Relaxed structures: TaSnSe4

The amount of As in TaSnSe4 was varied, by putting it in place of one Se atom (next to 3 Ta) in cells of 24 and 6 atoms. In each cell the atoms and the lattice relaxed.

As substituting for Se (next to 3 Ta) in TaSnSe4 (P-3m1), 6.25% As, relaxed in PBE+D3(BJ):
{"group": "P3m1", "cell": {"a": 7.297, "c": 12.061}, "sites": [["As", "1a", 0, 0, 0.8629], ["Se", "1a", 0, 0, 0.3648], ["Se", "1c", "2/3", "1/3", 0.1239], ["Se", "1c", "2/3", "1/3", 0.6394], ["Se", "3d", 0.1661, 0.3323, 0.6401], ["Se", "3d", 0.1676, 0.3351, 0.1304], ["Se", "3d", 0.5, 0.0001, 0.8686], ["Se", "3d", 0.5003, 0.0007, 0.3649], ["Sn", "1b", "1/3", "2/3", 0.5022], ["Sn", "3d", 0.3332, 0.1666, 0.5023], ["Ta", "1b", "1/3", "2/3", 0.9964], ["Ta", "3d", 0.3192, 0.1596, 0.9972]]}

As substituting for Se (next to 3 Ta) in TaSnSe4 (P-3m1), 25% As, relaxed in PBE+D3(BJ):
6
Lattice="-1.8285 0 3.167 -1.8285 0 -3.167 0 -11.7963 0" pbc="T T T"
As -1.828 -10.175 -1.056
Se -1.828 -4.312 -1.056
Ta 0 -11.697 0
Sn 0 -5.966 0
Se -1.828 -7.632 1.056
Se -1.828 -1.505 1.056
